Trigonal Al3NPAs from first principles

This crystal was modelled from Ga3NPAs (P3m1; itself made from GaAs by substitution) by replacing Ga by Al.

Method
The geometry is from LDA (VASP, 520 eV cutoff) under symmetry constraints. Values from the machine-learned potential PET-OMat-S follow a separate relaxation.

Computing times, on virtual CPUs of a shared server
Method | k-points | One run
LDA (VASP) | 12×12×4 | not given
r2SCAN (GPAW) | 12×12×4 | 4 min on 6 CPUs
HSE03 (VASP) | 7×7×2 | not given
PET-OMat-S | n/a | under 1 s on 1 CPU
One run is the wall time to compute the 6-atom cell from scratch, at fixed geometry with those k-points, plus any analysis of its bands, orbitals and charges, which differs between methods.

The formation energy's elemental references include orthorhombic P.

Structure
{"space_group": "P3m1 (No. 156)", "abc_angstrom": [3.63, 3.63, 9.074], "angles": [90, 90, 120], "sites": [["N", "1b", 0.3333, 0.6667, 0.9106], ["P", "1c", 0.6667, 0.3333, 0.6003], ["Al", "1a", 0, 0, 0.9635], ["Al", "1c", 0.6667, 0.3333, 0.343], ["Al", "1b", 0.3333, 0.6667, 0.7031], ["As", "1a", 0, 0, 0.2295]]}

Stability
At 0 K, PET-OMat-S finds no imaginary vibration in a supercell of 24 atoms.

Properties
Formation energy (eV/atom): LDA gives −0.579, PET-OMat-S gives −0.511
Volume per atom (Å³): LDA gives 17.25, PET-OMat-S gives 17.96
Bulk modulus (GPa): PET-OMat-S gives 87

It has no band gap in LDA.